Relaxed structures: CaAgAsO4

In CaAgAsO4, one Ca atom in 4 was replaced by K or Sr. All runs used one cell of 28 atoms, in which the atoms and the lattice relaxed.

K substituting for Ca in CaAgAsO4 (I-4), 1 in 4, spin-polarized, relaxed in r2SCAN (VASP):
28
Lattice="-6.0453 5.8166 0.0003 -5.6794 -5.4487 0.001 5.8608 -0.1848 7.2833" pbc="T T T"
Ag -0.002 -0.003 0.159
Ag -5.866 0.179 0.205
O -1.99 -0.973 0.695
O -7.828 -0.767 0.722
O -3.903 1.125 0.72
O -9.738 1.333 0.694
As -2.928 0.063 1.663
As -8.802 0.297 1.664
O -1.834 1.047 2.533
O -4.219 4.763 2.533
O -3.888 -0.852 2.711
O -7.843 1.211 2.713
Ag -2.841 -2.729 3.071
Ag -3.026 2.905 3.123
Ca -0.004 -0.003 3.445
K -5.865 0.18 4.094
O -0.815 -1.563 4.857
O 0.809 1.555 4.858
O -4.572 2.446 4.941
O -1.48 3.363 4.941
As 0.138 -2.678 5.718
As -0.144 2.671 5.718
O -0.95 -3.883 6.223
O -4.735 -1.572 6.222
Ca -3.025 2.903 6.744
Ca -2.844 -2.729 6.763
O 0.883 -1.894 7.064
O -0.887 1.886 7.064

Sr substituting for Ca in CaAgAsO4 (I-4), 1 in 4, relaxed in r2SCAN (VASP):
{"group": "I-4", "cell": {"a": 8.063, "c": 15.555}, "sites": [["Ag", "4e", 0, 0, 0.2521], ["Ag", "4f", 0, 0.5, 0.5064], ["As", "8g", 0.2465, 0.2488, 0.1281], ["Ca", "2a", 0, 0, 0], ["Ca", "2c", 0, 0.5, 0.25], ["Ca", "2d", 0, 0.5, 0.75], ["O", "8g", 0.0699, 0.261, 0.682], ["O", "8g", 0.072, 0.7433, 0.4294], ["O", "8g", 0.0765, 0.7629, 0.9351], ["O", "8g", 0.0786, 0.2525, 0.1942], ["Sr", "2b", 0, 0, 0.5]]}

Sr substituting for Ca in CaAgAsO4 (I-4), 1 in 4, relaxed in PBEsol (VASP):
{"group": "I-4", "cell": {"a": 7.951, "c": 15.809}, "sites": [["Ag", "4e", 0, 0, 0.2536], ["Ag", "4f", 0, 0.5, 0.5063], ["As", "8g", 0.2456, 0.2485, 0.1278], ["Ca", "2a", 0, 0, 0], ["Ca", "2c", 0, 0.5, 0.25], ["Ca", "2d", 0, 0.5, 0.75], ["O", "8g", 0.0681, 0.2599, 0.6826], ["O", "8g", 0.0686, 0.7424, 0.4295], ["O", "8g", 0.0723, 0.7612, 0.9349], ["O", "8g", 0.0726, 0.2515, 0.1925], ["Sr", "2b", 0, 0, 0.5]]}
